Hf2IrAg (P4/mmm)

This crystal was derived from Sc2IrAg (P4/mmm) by replacing Sc by Hf.

We optimised the atoms and lattice with plane-wave r2SCAN in our DFT code, keeping the symmetry. For comparison we relaxed it with the hybrid HSE06 (our DFT code), PBEsol (our DFT code) and the hybrid HISS+SOC (our DFT code).

Computing times, on virtual CPUs of a shared AMD EPYC server
Method | k-points | One run
r2SCAN (our DFT code) | 8×8×12 | 52 s on 1 CPU
r2SCAN (VASP) | 8×8×12 | not given
PBEsol (our DFT code) | 8×8×12 | 35 s on 1 CPU
r2SCAN+D3(BJ)+SOC (our DFT code) | 8×8×12 | 1.7 min on 1 CPU
rMS-RPBEl (VASP) | 8×8×12 | not given
HSE06 (our DFT code) | 7×7×10 | 42 s on 4 CPUs
HISS+SOC (our DFT code) | 7×7×10 | 1.9 min on 16 CPUs
One run is the wall time to compute the 4-atom cell from scratch, at fixed geometry with those k-points, plus any analysis of its bands, orbitals and charges, which differs between methods.

A machine-learned potential finds that this structure, once disturbed, distorts and gains at least 9 meV per atom. The Fermi velocity is from interpolated bands, which at times puts it 10 to 20% too low. HSE06 tends to make a metal's bands too wide and its moments too large, so a GGA is often nearer to measurement. HISS+SOC tends to make a metal's bands too wide and its moments too large, so a GGA is often nearer to measurement. HISS is a doubly range-separated hybrid on PBE, with exact exchange only at middle range. The density of states is a broadened average over interpolated bands, and can be 20% or more from the value at the Fermi level itself.

Tetragonal, P4/mmm (No. 123), with a = 4.826 Å, c = 3.138 Å
Hf 2e (0, 1/2, 1/2)
Ag 1c (1/2, 1/2, 0)
Ir 1a (0, 0, 0)

At 0 K, r2SCAN finds it unstable, with imaginary vibration at the zone centre (down to 56i cm⁻¹).

Formation energy (eV/atom): r2SCAN gives −0.449, HSE06 gives −0.473, PBEsol gives −0.425
Volume per atom (Å³): r2SCAN gives 18.27, HSE06 gives 18.39, PBEsol gives 17.89, HISS+SOC gives 18.30
Bulk modulus (GPa): HSE06 gives 173, PBEsol gives 178
Density of states at E_F (states/eV per atom): r2SCAN gives 0.66, HSE06 gives 0.48, PBEsol gives 0.74, HISS+SOC gives 0.39
Shear modulus (GPa): HSE06 gives 72, PBEsol gives 48
Debye temperature from elasticity (K): HSE06 gives 277, PBEsol gives 228
Highest phonon at Γ (cm⁻¹): r2SCAN gives 176, HSE06 gives 178, PBEsol gives 177
Mean Fermi velocity (10⁵ m/s): r2SCAN gives 4.0, HSE06 gives 3.9, PBEsol gives 4.1, HISS+SOC gives 3.5

It has no band gap in r2SCAN. It has none in HSE06 or HISS+SOC either.